Relaxed structures: Sb3V3N8

In Sb3V3N8, one N atom in 16 (next to 3 V) was replaced by C or Ge. All runs used one cell of 28 atoms, in which the atoms and the lattice relaxed.

Sb3V3N8 (R3), relaxed in PBE (VASP):
{"group": "R3", "cell": {"a": 9.965, "c": 7.378}, "sites": [["N", "3a", 0, 0, 0.4945], ["N", "3a", 0, 0, 0.9368], ["N", "9b", 0.1004, 0.7561, 0.7494], ["N", "9b", 0.1299, 0.3661, 0.4127], ["Sb", "9b", 0.1737, 0.4282, 0.1346], ["V", "9b", 0.162, 0.7014, 0.5596]]}

C substituting for N (next to 3 V) in Sb3V3N8 (R3), 1 in 16, spin-polarized, relaxed in PBE (VASP):
{"group": "R3", "cell": {"a": 10.024, "c": 14.716}, "sites": [["C", "3a", 0, 0, 0.9717], ["N", "3a", 0, 0, 0.2479], ["N", "3a", 0, 0, 0.4684], ["N", "3a", 0, 0, 0.7578], ["N", "9b", 0.0101, 0.4319, 0.7084], ["N", "9b", 0.0136, 0.4378, 0.2077], ["N", "9b", 0.0279, 0.5651, 0.538], ["N", "9b", 0.0334, 0.5703, 0.0391], ["Sb", "9b", 0.0778, 0.8408, 0.7336], ["Sb", "9b", 0.0784, 0.8414, 0.2329], ["V", "9b", 0.0354, 0.2116, 0.9454], ["V", "9b", 0.0361, 0.2051, 0.4462]]}

Ge substituting for N (next to 3 V) in Sb3V3N8 (R3), 1 in 16, spin-polarized, relaxed in PBE (VASP):
{"group": "R3", "cell": {"a": 10.417, "c": 14.727}, "sites": [["Ge", "3a", 0, 0, 0.9446], ["N", "3a", 0, 0, 0.2477], ["N", "3a", 0, 0, 0.4602], ["N", "3a", 0, 0, 0.8029], ["N", "9b", 0.0025, 0.5319, 0.5305], ["N", "9b", 0.0285, 0.4568, 0.2121], ["N", "9b", 0.0383, 0.6011, 0.0431], ["N", "9b", 0.0827, 0.3594, 0.0399], ["Sb", "9b", 0.0701, 0.8412, 0.2361], ["Sb", "9b", 0.0744, 0.8462, 0.737], ["V", "9b", 0.0357, 0.259, 0.9391], ["V", "9b", 0.0604, 0.2055, 0.4438]]}
